Relaxed structures: YNbSe2Te2

In YNbSe2Te2, every Y atom was replaced by Al, Sc, Ga or Tl. Each began in the structure of YNbSe2Te2, and the atoms and the lattice relaxed within its symmetry.

TlNbSe2Te2 (P-6m2), unstable to distortion according to a learned potential, relaxed in rev-vdW-DF2 (VASP):
{"group": "P-6m2", "cell": {"a": 3.793, "c": 12.389}, "sites": [["Nb", "1f", "2/3", "1/3", 0.5], ["Se", "2i", "2/3", "1/3", 0.1483], ["Te", "2h", "1/3", "2/3", 0.3569], ["Tl", "1c", "1/3", "2/3", 0]]}

ScNbSe2Te2 (P-6m2), held on the lattice of YNbSe2Te2, relaxed in r2SCAN+D3(BJ) (VASP):
{"group": "P-6m2", "cell": {"a": 3.909, "c": 12.411}, "sites": [["Nb", "1f", "2/3", "1/3", 0.5], ["Sc", "1c", "1/3", "2/3", 0], ["Se", "2i", "2/3", "1/3", 0.1192], ["Te", "2h", "1/3", "2/3", 0.3607]]}

ScNbSe2Te2 (P-6m2), held on the lattice of YNbSe2Te2, relaxed in rev-vdW-DF2 (VASP):
{"group": "P-6m2", "cell": {"a": 3.896, "c": 12.364}, "sites": [["Nb", "1f", "2/3", "1/3", 0.5], ["Sc", "1c", "1/3", "2/3", 0], ["Se", "2i", "2/3", "1/3", 0.121], ["Te", "2h", "1/3", "2/3", 0.3587]]}
